Crystal record: Ni10Au2In3Bi (Pmmm)

This crystal was built from Pd5AuIn2 (I4/mmm) by replacing 25% of the In by Bi in an ordered pattern, then replacing Pd by Ni.

VASP relaxed the cell in r2SCAN, with PBE PAW potentials (Ni, In_d, Au, Bi_d), a 500 eV cutoff, Gaussian smearing of 0.1 eV. A copy was also relaxed with PBEsol (VASP) and the machine-learned potential MACE-MPA-0.

Computing times, on virtual CPUs of a shared Intel Xeon server
Method | k-points | One run
r2SCAN (VASP) | 5×5×4 | 3.2 min on 16 CPUs
PBEsol (VASP) | 5×5×4 | 1.9 min on 6 CPUs
MACE-MPA-0 | n/a | under 1 s on 1 CPU
One run is the wall time to compute the 16-atom cell from scratch, at fixed geometry with those k-points, plus any analysis of its bands, orbitals and charges, which differs between methods.

The properties listed below are for a state with no moment on Ni. The density of states is a broadened average over interpolated bands, and can be 20% or more from the value at the Fermi level itself.

The crystal is orthorhombic (Pmmm). Its primitive cell in extended XYZ format, in Å:
16
Lattice="0 5.487 0 5.5926 0 0 0 0 -7.2346" pbc="T T T"
Ni 0 0 0
Ni 2.796 2.743 -3.617
Ni 1.419 1.365 -5.407
Ni 4.173 4.122 -1.828
Ni 4.173 1.365 -5.407
Ni 1.419 4.122 -1.828
Ni 1.419 1.365 -1.828
Ni 4.173 4.122 -5.407
Ni 1.419 4.122 -5.407
Ni 4.173 1.365 -1.828
Bi 0 2.743 0
In 2.796 0 -3.617
In 2.796 0 0
In 0 2.743 -3.617
Au 0 0 -3.617
Au 2.796 2.743 0

Property | Method and value
Formation energy (eV/atom) | r2SCAN gives 0.030, PBEsol gives −0.026, MACE-MPA-0 gives 0.019
Volume per atom (Å³) | r2SCAN gives 13.88, PBEsol gives 13.65, MACE-MPA-0 gives 14.29
Bulk modulus (GPa) | MACE-MPA-0 gives 136
Density of states within 0.4 eV of E_F (states/eV per atom) | r2SCAN gives 0.78, PBEsol gives 0.83

It has no band gap in r2SCAN, and the states at the Fermi level are mainly Ni d.

At 0 K, MACE-MPA-0 finds no imaginary vibration in a supercell of 64 atoms. In r2SCAN it is unstable against its elements.